Relaxed structures: CdHgS2

Films of CdHgS2 with (100) faces were cut to different thicknesses. Each has the bulk's composition, and bare surfaces. Indices refer to the conventional cell of the ordered crystal (P-4m2). On the cubic axes of the simpler crystal in which Cd and Hg aren't told apart, (100) is of the type {110}. The in-plane lattice was held at the bulk's, and all atoms relaxed.

CdHgS2 (P-4m2), relaxed in HSE06:
{"group": "P-4m2", "cell": {"a": 4.179, "c": 11.788}, "sites": [["Cd", "2g", 0, 0.5, 0.3759], ["Hg", "2g", 0, 0.5, 0.874], ["S", "1b", 0.5, 0.5, 0], ["S", "1c", 0.5, 0.5, 0.5], ["S", "2e", 0, 0, 0.2521]]}

CdHgS2 (P-4m2), relaxed in PBEsol:
{"group": "P-4m2", "cell": {"a": 4.141, "c": 11.674}, "sites": [["Cd", "2g", 0, 0.5, 0.3763], ["Hg", "2g", 0, 0.5, 0.8736], ["S", "1b", 0.5, 0.5, 0], ["S", "1c", 0.5, 0.5, 0.5], ["S", "2e", 0, 0, 0.2529]]}

CdHgS2 (P-4m2), relaxed in r2SCAN:
{"group": "P-4m2", "cell": {"a": 4.178, "c": 11.781}, "sites": [["Cd", "2g", 0, 0.5, 0.3762], ["Hg", "2g", 0, 0.5, 0.8737], ["S", "1b", 0.5, 0.5, 0], ["S", "1c", 0.5, 0.5, 0.5], ["S", "2e", 0, 0, 0.253]]}

The (100) surface of CdHgS2 (P-4m2), 6.2 Å film, relaxed in HSE06:
12
Lattice="4.1785 0 0 0 11.7882 0 0 0 17.141" pbc="T T F"
S 2.089 11.752 6.344
S 2.089 5.845 6.386
Cd 0 4.632 6.843
Hg 0 10.551 6.864
Hg 2.089 1.257 8.571
S 0 2.793 8.571
Cd 2.089 7.176 8.571
S 0 8.676 8.571
Cd 0 4.632 10.298
Hg 0 10.551 10.277
S 2.089 5.845 10.755
S 2.089 11.752 10.797

The (100) surface of CdHgS2 (P-4m2), 6.2 Å film, relaxed in PBEsol:
12
Lattice="4.141 0 0 0 11.6735 0 0 0 17.141" pbc="T T F"
S 2.071 11.65 6.337
S 2.071 5.802 6.38
Cd 0 4.606 6.898
Hg 0 10.454 6.907
Hg 2.071 1.214 8.571
S 0 2.751 8.571
Cd 2.071 7.078 8.571
S 0 8.566 8.571
Cd 0 4.606 10.243
Hg 0 10.454 10.234
S 2.071 5.802 10.761
S 2.071 11.65 10.804

The (100) surface of CdHgS2 (P-4m2), 6.2 Å film, relaxed in r2SCAN:
12
Lattice="4.1783 0 0 0 11.7804 0 0 0 17.141" pbc="T T F"
S 2.089 11.755 6.322
S 2.089 5.847 6.376
Cd 0 4.639 6.867
Hg 0 10.552 6.879
Hg 2.089 1.226 8.571
S 0 2.783 8.571
Cd 2.089 7.156 8.571
S 0 8.656 8.571
Cd 0 4.639 10.275
Hg 0 10.552 10.262
S 2.089 5.847 10.765
S 2.089 11.755 10.819

The (100) surface of CdHgS2 (P-4m2), 10.4 Å film, relaxed in HSE06:
20
Lattice="4.1785 0 0 0 11.7882 0 0 0 21.2821" pbc="T T F"
S 2.089 11.763 6.314
S 2.089 5.895 6.351
Cd 0 4.719 6.892
Hg 0 10.596 6.928
Hg 2.089 1.363 8.431
Cd 2.089 7.252 8.482
S 0 2.861 8.562
S 0 8.719 8.58
Cd 0 4.338 10.641
S 2.089 5.822 10.641
Hg 0 10.264 10.641
S 2.089 11.752 10.641
S 0 2.861 12.72
S 0 8.719 12.702
Cd 2.089 7.252 12.8
Hg 2.089 1.363 12.851
Cd 0 4.719 14.39
Hg 0 10.596 14.354
S 2.089 5.895 14.932
S 2.089 11.763 14.968

The (100) surface of CdHgS2 (P-4m2), 10.4 Å film, relaxed in PBEsol:
20
Lattice="4.141 0 0 0 11.6735 0 0 0 21.2821" pbc="T T F"
S 2.071 11.652 6.325
S 2.071 5.853 6.366
Cd 0 4.702 6.972
Hg 0 10.5 6.991
Hg 2.071 1.337 8.442
Cd 2.071 7.166 8.501
S 0 2.828 8.586
S 0 8.616 8.607
Cd 0 4.291 10.641
S 2.071 5.76 10.641
Hg 0 10.163 10.641
S 2.071 11.643 10.641
S 0 2.828 12.696
S 0 8.616 12.675
Hg 2.071 1.337 12.84
Cd 2.071 7.166 12.781
Cd 0 4.702 14.31
Hg 0 10.5 14.291
S 2.071 5.853 14.916
S 2.071 11.652 14.957

The (100) surface of CdHgS2 (P-4m2), 10.4 Å film, relaxed in r2SCAN:
20
Lattice="4.1783 0 0 0 11.7804 0 0 0 21.2821" pbc="T T F"
S 2.089 5.902 6.341
S 2.089 11.754 6.29
Cd 0 4.738 6.919
Hg 0 10.593 6.952
Hg 2.089 1.351 8.415
Cd 2.089 7.236 8.485
S 0 2.859 8.562
S 0 8.698 8.589
Cd 0 4.326 10.641
S 2.089 5.81 10.641
Hg 0 10.265 10.641
S 2.089 11.753 10.641
S 0 2.859 12.72
S 0 8.698 12.693
Cd 2.089 7.236 12.797
Hg 2.089 1.351 12.867
Hg 0 10.593 14.33
Cd 0 4.738 14.363
S 2.089 5.902 14.941
S 2.089 11.754 14.992

The (100) surface of CdHgS2 (P-4m2), 14.5 Å film, relaxed in HSE06:
28
Lattice="4.1785 0 0 0 11.7882 0 0 0 25.4231" pbc="T T F"
S 2.089 5.91 6.325
S 2.089 11.775 6.288
Cd 0 4.743 6.888
Hg 0 10.614 6.928
Hg 2.089 1.41 8.372
Cd 2.089 7.292 8.437
S 0 2.89 8.565
S 0 8.747 8.581
S 2.089 5.844 10.594
S 2.089 11.756 10.583
Cd 0 4.372 10.66
Hg 0 10.279 10.686
Hg 2.089 1.393 12.712
S 0 2.892 12.712
Cd 2.089 7.27 12.712
S 0 8.74 12.712
Hg 0 10.279 14.737
Cd 0 4.372 14.763
S 2.089 5.844 14.829
S 2.089 11.756 14.84
S 0 8.747 16.842
S 0 2.89 16.858
Cd 2.089 7.292 16.986
Hg 2.089 1.41 17.051
Cd 0 4.743 18.535
Hg 0 10.614 18.495
S 2.089 5.91 19.098
S 2.089 11.775 19.135

The (100) surface of CdHgS2 (P-4m2), 14.5 Å film, relaxed in PBEsol:
28
Lattice="4.141 0 0 0 11.6735 0 0 0 25.4231" pbc="T T F"
S 2.071 11.669 6.317
S 2.071 5.86 6.36
Cd 0 4.72 6.989
Hg 0 10.522 7.005
Hg 2.071 1.383 8.407
Cd 2.071 7.207 8.47
S 0 2.857 8.617
S 0 8.645 8.623
S 2.071 5.788 10.61
S 2.071 11.643 10.6
Cd 0 4.334 10.68
Hg 0 10.174 10.701
Hg 2.071 1.383 12.712
S 0 2.87 12.712
Cd 2.071 7.194 12.712
S 0 8.644 12.712
Cd 0 4.334 14.743
Hg 0 10.174 14.722
S 2.071 5.788 14.813
S 2.071 11.643 14.823
S 0 2.857 16.807
S 0 8.645 16.8
Hg 2.071 1.383 17.016
Cd 2.071 7.207 16.954
Cd 0 4.72 18.435
Hg 0 10.522 18.418
S 2.071 5.86 19.064
S 2.071 11.669 19.106

The (100) surface of CdHgS2 (P-4m2), 14.5 Å film, relaxed in r2SCAN:
28
Lattice="4.1783 0 0 0 11.7804 0 0 0 25.4231" pbc="T T F"
S 2.089 5.914 6.316
S 2.089 11.766 6.262
Cd 0 4.761 6.918
Hg 0 10.611 6.955
Hg 2.089 1.403 8.348
Cd 2.089 7.28 8.436
S 0 2.889 8.572
S 0 8.728 8.594
S 2.089 5.836 10.591
S 2.089 11.754 10.575
Cd 0 4.369 10.662
Hg 0 10.277 10.698
Hg 2.089 1.388 12.712
S 0 2.895 12.712
Cd 2.089 7.254 12.712
S 0 8.718 12.712
Hg 0 10.277 14.725
Cd 0 4.369 14.761
S 2.089 5.836 14.832
S 2.089 11.754 14.848
S 0 8.728 16.829
S 0 2.889 16.851
Cd 2.089 7.28 16.987
Hg 2.089 1.403 17.075
Cd 0 4.761 18.505
Hg 0 10.611 18.468
S 2.089 5.914 19.107
S 2.089 11.766 19.161

The (100) surface of CdHgS2 (P-4m2), 18.6 Å film, relaxed in HSE06:
36
Lattice="4.1785 0 0 0 11.7882 0 0 0 29.5641" pbc="T T F"
S 2.089 5.923 6.306
S 2.089 11.783 6.266
Cd 0 4.758 6.874
Hg 0 10.624 6.915
Hg 2.089 1.428 8.34
Cd 2.089 7.308 8.414
S 0 2.905 8.551
S 0 8.762 8.571
S 2.089 5.854 10.568
S 2.089 11.768 10.553
Cd 0 4.384 10.652
Hg 0 10.291 10.686
Hg 2.089 1.42 12.66
S 0 2.912 12.71
Cd 2.089 7.294 12.671
S 0 8.759 12.708
Cd 0 4.387 14.782
S 2.089 5.852 14.782
Hg 0 10.27 14.782
S 2.089 11.749 14.782
Hg 2.089 1.42 16.904
S 0 2.912 16.854
Cd 2.089 7.294 16.893
S 0 8.759 16.856
Cd 0 4.384 18.912
Hg 0 10.291 18.878
S 2.089 5.854 18.996
S 2.089 11.768 19.011
S 0 2.905 21.013
S 0 8.762 20.993
Cd 2.089 7.308 21.15
Hg 2.089 1.428 21.224
Hg 0 10.624 22.649
Cd 0 4.758 22.69
S 2.089 5.923 23.258
S 2.089 11.783 23.298

The (100) surface of CdHgS2 (P-4m2), 18.6 Å film, relaxed in PBEsol:
36
Lattice="4.141 0 0 0 11.6735 0 0 0 29.5641" pbc="T T F"
S 2.071 0.003 6.314
S 2.071 5.872 6.359
Cd 0 4.735 6.995
Hg 0 10.532 7.011
Hg 2.071 1.401 8.394
Cd 2.071 7.223 8.465
S 0 2.871 8.624
S 0 8.66 8.632
S 2.071 5.797 10.602
S 2.071 11.655 10.587
Cd 0 4.344 10.694
Hg 0 10.187 10.719
Hg 2.071 1.409 12.679
S 0 2.891 12.734
Cd 2.071 7.219 12.686
S 0 8.664 12.726
Cd 0 4.354 14.782
S 2.071 5.799 14.782
Hg 0 10.164 14.782
S 2.071 11.635 14.782
S 0 2.891 16.831
S 0 8.664 16.838
Hg 2.071 1.409 16.885
Cd 2.071 7.219 16.878
Hg 0 10.187 18.845
Cd 0 4.344 18.871
S 2.071 5.797 18.962
S 2.071 11.655 18.977
S 0 2.871 20.94
S 0 8.66 20.932
Cd 2.071 7.223 21.099
Hg 2.071 1.401 21.17
Cd 0 4.735 22.569
Hg 0 10.532 22.554
S 2.071 5.872 23.205
S 2.071 0.003 23.25

The (100) surface of CdHgS2 (P-4m2), 18.6 Å film, relaxed in r2SCAN:
36
Lattice="4.1783 0 0 0 11.7804 0 0 0 29.5641" pbc="T T F"
S 2.089 11.77 6.239
S 2.089 5.926 6.297
Cd 0 4.777 6.908
Hg 0 10.618 6.945
Hg 2.089 1.425 8.309
Cd 2.089 7.298 8.413
S 0 2.904 8.562
S 0 8.742 8.589
S 2.089 11.766 10.539
S 2.089 5.846 10.565
Cd 0 4.381 10.659
Hg 0 10.292 10.704
Hg 2.089 1.417 12.65
S 0 2.916 12.715
Cd 2.089 7.282 12.667
S 0 8.739 12.712
Cd 0 4.39 14.782
S 2.089 5.849 14.782
Hg 0 10.264 14.782
S 2.089 11.744 14.782
S 0 2.916 16.849
Hg 2.089 1.417 16.914
Cd 2.089 7.282 16.897
S 0 8.739 16.852
Cd 0 4.381 18.905
Hg 0 10.292 18.86
S 2.089 5.846 18.999
S 2.089 11.766 19.025
S 0 2.904 21.002
S 0 8.742 20.975
Cd 2.089 7.298 21.151
Hg 2.089 1.425 21.255
Hg 0 10.618 22.619
Cd 0 4.777 22.656
S 2.089 5.926 23.267
S 2.089 11.77 23.325
